Relaxed structures: SnSi4C5

One point defect at a time was put into SnSi4C5: C vacancy (site 3 of 5); C vacancy (site 4 of 5); Si vacancy (site 3 of 4). The perfect cell has 30 atoms. Its lattice was held, and the atoms relaxed.

A neutral C vacancy (site 3 of 5) in SnSi4C5 (P3m1), 30-atom cell, spin-polarized, relaxed in PBE (GPAW):
{"group": "P31m", "cell": {"a": 5.538, "c": 13.158}, "sites": [["C", "1a", 0, 0, 0.2501], ["C", "2b", "1/3", "2/3", 0.2507], ["C", "2b", "1/3", "2/3", 0.8695], ["C", "3c", 0, 0.3334, 0.4417], ["C", "3c", 0, 0.3365, 0.0592], ["C", "3c", 0, 0.6653, 0.6298], ["Si", "1a", 0, 0, 0.0128], ["Si", "1a", 0, 0, 0.3953], ["Si", "2b", "1/3", "2/3", 0.0132], ["Si", "2b", "1/3", "2/3", 0.3955], ["Si", "3c", 0, 0.3332, 0.5865], ["Si", "3c", 0, 0.3339, 0.2044], ["Sn", "3c", 0, 0.6961, 0.7997]]}

A neutral C vacancy (site 4 of 5) in SnSi4C5 (P3m1), 30-atom cell, spin-polarized, relaxed in PBE (GPAW):
{"group": "P31m", "cell": {"a": 5.538, "c": 13.158}, "sites": [["C", "1a", 0, 0, 0.0589], ["C", "2b", "1/3", "2/3", 0.0596], ["C", "2b", "1/3", "2/3", 0.4435], ["C", "3c", 0, 0.3314, 0.6283], ["C", "3c", 0, 0.666, 0.8697], ["C", "3c", 0, 0.6691, 0.2533], ["Si", "1a", 0, 0, 0.2047], ["Si", "1a", 0, 0, 0.5732], ["Si", "2b", "1/3", "2/3", 0.2056], ["Si", "2b", "1/3", "2/3", 0.5866], ["Si", "3c", 0, 0.6564, 0.3992], ["Si", "3c", 0, 0.6666, 0.0115], ["Sn", "3c", 0, 0.332, 0.7981]]}

A neutral Si vacancy (site 3 of 4) in SnSi4C5 (P3m1), 30-atom cell, spin-polarized, relaxed in PBE (GPAW):
{"group": "P31m", "cell": {"a": 5.538, "c": 13.158}, "sites": [["C", "1a", 0, 0, 0.2442], ["C", "1a", 0, 0, 0.8864], ["C", "2b", "1/3", "2/3", 0.2528], ["C", "2b", "1/3", "2/3", 0.8658], ["C", "3c", 0, 0.3323, 0.4418], ["C", "3c", 0, 0.4034, 0.064], ["C", "3c", 0, 0.6661, 0.6306], ["Si", "1a", 0, 0, 0.3924], ["Si", "2b", "1/3", "2/3", 0.0062], ["Si", "2b", "1/3", "2/3", 0.3959], ["Si", "3c", 0, 0.3324, 0.5863], ["Si", "3c", 0, 0.341, 0.203], ["Sn", "3c", 0, 0.6796, 0.7991]]}
